Relaxed structures: Cs2AuPI6

In Cs2AuPI6, every I atom was replaced by Cl or Br. Each began in the structure of Cs2AuPI6, and the atoms and the lattice relaxed within its symmetry.

Cs2AuPI6 (P4/mmm), unstable to distortion according to a learned potential, relaxed in r2SCAN:
{"group": "P4/mmm", "cell": {"a": 5.668, "c": 12.139}, "sites": [["Au", "1c", 0.5, 0.5, 0], ["Cs", "2g", 0, 0, 0.2475], ["I", "2e", 0, 0.5, 0.5], ["I", "2f", 0, 0.5, 0], ["I", "2h", 0.5, 0.5, 0.2688], ["P", "1d", 0.5, 0.5, 0.5]]}

Cs2AuPI6 (P4/mmm), unstable to distortion according to a learned potential, relaxed in PBEsol:
{"group": "P4/mmm", "cell": {"a": 5.61, "c": 11.608}, "sites": [["Au", "1c", 0.5, 0.5, 0], ["Cs", "2g", 0, 0, 0.2488], ["I", "2e", 0, 0.5, 0.5], ["I", "2f", 0, 0.5, 0], ["I", "2h", 0.5, 0.5, 0.2615], ["P", "1d", 0.5, 0.5, 0.5]]}

Cs2AuPI6 (P4/mmm), unstable to distortion according to a learned potential, relaxed in r2SCAN+D3(BJ):
{"group": "P4/mmm", "cell": {"a": 5.646, "c": 11.885}, "sites": [["Au", "1c", 0.5, 0.5, 0], ["Cs", "2g", 0, 0, 0.2481], ["I", "2e", 0, 0.5, 0.5], ["I", "2f", 0, 0.5, 0], ["I", "2h", 0.5, 0.5, 0.2651], ["P", "1d", 0.5, 0.5, 0.5]]}

Cs2AuPCl6 (P4/mmm), unstable to distortion according to a learned potential, relaxed in r2SCAN:
{"group": "P4/mmm", "cell": {"a": 5.018, "c": 10.992}, "sites": [["Au", "1c", 0.5, 0.5, 0], ["Cl", "2e", 0, 0.5, 0.5], ["Cl", "2f", 0, 0.5, 0], ["Cl", "2h", 0.5, 0.5, 0.2832], ["Cs", "2g", 0, 0, 0.2462], ["P", "1d", 0.5, 0.5, 0.5]]}

Cs2AuPCl6 (P4/mmm), unstable to distortion according to a learned potential, relaxed in PBEsol:
{"group": "P4/mmm", "cell": {"a": 4.955, "c": 10.802}, "sites": [["Au", "1c", 0.5, 0.5, 0], ["Cl", "2e", 0, 0.5, 0.5], ["Cl", "2f", 0, 0.5, 0], ["Cl", "2h", 0.5, 0.5, 0.2808], ["Cs", "2g", 0, 0, 0.2464], ["P", "1d", 0.5, 0.5, 0.5]]}

Cs2AuPCl6 (P4/mmm), unstable to distortion according to a learned potential, relaxed in r2SCAN+D3(BJ):
{"group": "P4/mmm", "cell": {"a": 4.996, "c": 10.843}, "sites": [["Au", "1c", 0.5, 0.5, 0], ["Cl", "2e", 0, 0.5, 0.5], ["Cl", "2f", 0, 0.5, 0], ["Cl", "2h", 0.5, 0.5, 0.2808], ["Cs", "2g", 0, 0, 0.2463], ["P", "1d", 0.5, 0.5, 0.5]]}

Cs2AuPBr6 (P4/mmm), unstable to distortion according to a learned potential, relaxed in PBEsol:
{"group": "P4/mmm", "cell": {"a": 5.219, "c": 11.167}, "sites": [["Au", "1c", 0.5, 0.5, 0], ["Br", "2e", 0, 0.5, 0.5], ["Br", "2f", 0, 0.5, 0], ["Br", "2h", 0.5, 0.5, 0.2723], ["Cs", "2g", 0, 0, 0.2463], ["P", "1d", 0.5, 0.5, 0.5]]}

Cs2AuPBr6 (P4/mmm), unstable to distortion according to a learned potential, relaxed in r2SCAN+D3(BJ):
{"group": "P4/mmm", "cell": {"a": 5.256, "c": 11.283}, "sites": [["Au", "1c", 0.5, 0.5, 0], ["Br", "2e", 0, 0.5, 0.5], ["Br", "2f", 0, 0.5, 0], ["Br", "2h", 0.5, 0.5, 0.2734], ["Cs", "2g", 0, 0, 0.2474], ["P", "1d", 0.5, 0.5, 0.5]]}

Cs2AuPBr6 (P4/mmm), held on the lattice of Cs2AuPI6, relaxed in r2SCAN:
{"group": "P4/mmm", "cell": {"a": 5.667, "c": 12.152}, "sites": [["Au", "1c", 0.5, 0.5, 0], ["Br", "2e", 0, 0.5, 0.5], ["Br", "2f", 0, 0.5, 0], ["Br", "2h", 0.5, 0.5, 0.2903], ["Cs", "2g", 0, 0, 0.2489], ["P", "1d", 0.5, 0.5, 0.5]]}

Cs2AuPBr6 (P4/mmm), held on the lattice of Cs2AuPI6, relaxed in PBEsol:
{"group": "P4/mmm", "cell": {"a": 5.61, "c": 11.609}, "sites": [["Au", "1c", 0.5, 0.5, 0], ["Br", "2e", 0, 0.5, 0.5], ["Br", "2f", 0, 0.5, 0], ["Br", "2h", 0.5, 0.5, 0.2818], ["Cs", "2g", 0, 0, 0.2465], ["P", "1d", 0.5, 0.5, 0.5]]}

Cs2AuPBr6 (P4/mmm), held on the lattice of Cs2AuPI6, relaxed in r2SCAN+D3(BJ):
{"group": "P4/mmm", "cell": {"a": 5.645, "c": 11.888}, "sites": [["Au", "1c", 0.5, 0.5, 0], ["Br", "2e", 0, 0.5, 0.5], ["Br", "2f", 0, 0.5, 0], ["Br", "2h", 0.5, 0.5, 0.2855], ["Cs", "2g", 0, 0, 0.2476], ["P", "1d", 0.5, 0.5, 0.5]]}
